Relaxed structures: GeSi3O8

Biaxial strain was applied to GeSi3O8 in the (100) plane. Positive strain is tensile. Indices refer to the conventional cell of the ordered crystal (C2/m). On the tetragonal axes of the simpler crystal in which Si and Ge aren't told apart, (100) is of the type {100}. The atoms and the rest of the lattice relaxed, so that the only stress is the imposed one.

GeSi3O8 (C2/m), -0.5% biaxial strain in the (100) plane, relaxed in PBEsol (VASP):
{"group": "C2/m", "cell": {"a": 8.531, "b": 5.446, "c": 4.234, "beta": 90.43}, "sites": [["Ge", "2a", 0, 0, 0], ["O", "4i", 0.1551, 0, 0.6813], ["O", "4i", 0.1568, 0.5, 0.7017], ["O", "8j", 0.0981, 0.2617, 0.2006], ["Si", "2b", 0, 0.5, 0], ["Si", "4f", 0.25, 0.25, 0.5]]}

GeSi3O8 (C2/m), +0.5% biaxial strain in the (100) plane, relaxed in PBEsol (VASP):
{"group": "C2/m", "cell": {"a": 8.447, "b": 5.501, "c": 4.277, "beta": 90.45}, "sites": [["Ge", "2a", 0, 0, 0], ["O", "4i", 0.1528, 0, 0.6766], ["O", "4i", 0.1546, 0.5, 0.6974], ["O", "8j", 0.1002, 0.2618, 0.1962], ["Si", "2b", 0, 0.5, 0], ["Si", "4f", 0.25, 0.25, 0.5]]}

GeSi3O8 (C2/m), +1% biaxial strain in the (100) plane, other dimensions held, relaxed in PBEsol (VASP):
{"group": "C2/m", "cell": {"a": 8.487, "b": 5.529, "c": 4.298, "beta": 90.45}, "sites": [["Ge", "2a", 0, 0, 0], ["O", "4i", 0.1532, 0, 0.6764], ["O", "4i", 0.1549, 0.5, 0.6969], ["O", "8j", 0.0999, 0.2618, 0.1959], ["Si", "2b", 0, 0.5, 0], ["Si", "4f", 0.25, 0.25, 0.5]]}
